Relaxed structures: YSc4N5

Films of YSc4N5 with (110) faces were cut to different thicknesses. Each has the bulk's composition, and bare surfaces. Indices refer to the conventional cell of the ordered crystal (I4/m). On the cubic axes of the simpler crystal in which Sc and Y aren't told apart, (110) is of the type {210}. The in-plane lattice was held at the bulk's, and all atoms relaxed.

The (110) surface of YSc4N5 (I4/m), 5.1 Å film, relaxed in PBEsol (Quantum ESPRESSO):
10
Lattice="4.5656 0 0 -2.2828 5.0835 0 0 0 17.195" pbc="T T F"
N 2.283 1.209 6.616
Sc 0 1.188 6.684
N 0 2.912 7.646
Sc 2.283 2.979 7.605
N 0 0 8.597
Y 2.283 0 8.597
N 2.283 2.172 9.549
Sc 0 2.104 9.59
Sc 2.283 3.895 10.511
N 0 3.875 10.579

The (110) surface of YSc4N5 (I4/m), 10.2 Å film, relaxed in PBEsol (Quantum ESPRESSO):
20
Lattice="4.5656 0 0 -2.2828 5.0835 0 0 0 22.2848" pbc="T T F"
N 2.283 1.302 6.603
Sc 0 1.253 6.66
N 0 2.932 7.716
Sc 2.283 2.994 7.714
N 0 0.039 8.438
Y 0 5.066 8.46
Sc 0 2.045 9.665
N 2.283 2.094 9.679
N 0 4.075 10.694
Sc 2.283 4.067 10.696
N 0 1.008 11.591
Sc 2.283 1.017 11.589
Sc 0 3.039 12.62
N 2.283 2.99 12.606
Y 0 0.017 13.824
N 0 5.045 13.847
Sc 2.283 2.09 14.571
N 0 2.152 14.569
Sc 0 3.83 15.625
N 2.283 3.782 15.682

The (110) surface of YSc4N5 (I4/m), 15.3 Å film, relaxed in PBEsol (Quantum ESPRESSO):
30
Lattice="4.5656 0 0 -2.2828 5.0835 0 0 0 27.3746" pbc="T T F"
N 2.283 1.284 6.61
Sc 0 1.244 6.666
N 0 2.928 7.705
Sc 2.283 2.987 7.708
N 0 0.026 8.464
Y 0 5.062 8.47
Sc 0 2.051 9.675
N 2.283 2.102 9.673
N 0 4.053 10.698
Sc 2.283 4.052 10.666
N 0 1.022 11.584
Sc 2.283 1.015 11.619
N 2.283 2.991 12.642
Sc 0 3.052 12.664
Y 0 0 13.687
N 2.283 0 13.687
Sc 2.283 2.031 14.711
N 0 2.093 14.733
Sc 0 4.069 15.755
N 2.283 4.061 15.791
Sc 0 1.032 16.709
N 2.283 1.031 16.676
N 0 2.982 17.702
Sc 2.283 3.033 17.7
Y 2.283 0.022 18.905
N 2.283 5.058 18.911
Sc 0 2.096 19.666
N 2.283 2.156 19.67
Sc 2.283 3.84 20.709
N 0 3.8 20.764

The (110) surface of YSc4N5 (I4/m), 20.4 Å film, relaxed in PBEsol (Quantum ESPRESSO):
40
Lattice="4.5656 0 0 -2.2828 5.0835 0 0 0 32.4645" pbc="T T F"
N 2.283 1.29 6.609
Sc 0 1.246 6.666
N 0 2.93 7.709
Sc 2.283 2.99 7.709
N 0 0.031 8.456
Y 0 5.064 8.471
Sc 0 2.052 9.673
N 2.283 2.101 9.675
N 0 4.057 10.697
Sc 2.283 4.052 10.672
N 0 1.023 11.589
Sc 2.283 1.019 11.618
N 2.283 2.996 12.632
Sc 0 3.049 12.661
Y 0 0.003 13.693
N 0 5.077 13.705
Sc 2.283 2.039 14.723
N 0 2.102 14.724
Sc 0 4.052 15.726
N 2.283 4.035 15.791
Sc 0 1.032 16.739
N 2.283 1.048 16.674
N 0 2.981 17.741
Sc 2.283 3.045 17.741
N 0 0.007 18.759
Y 0 5.081 18.771
Sc 0 2.034 19.803
N 2.283 2.088 19.832
Sc 2.283 4.065 20.847
N 0 4.061 20.876
N 0 1.026 21.767
Sc 2.283 1.032 21.792
Sc 0 3.031 22.792
N 2.283 2.983 22.789
Y 0 0.02 23.993
N 0 5.053 24.008
Sc 2.283 2.093 24.756
N 0 2.154 24.756
Sc 0 3.837 25.799
N 2.283 3.794 25.856
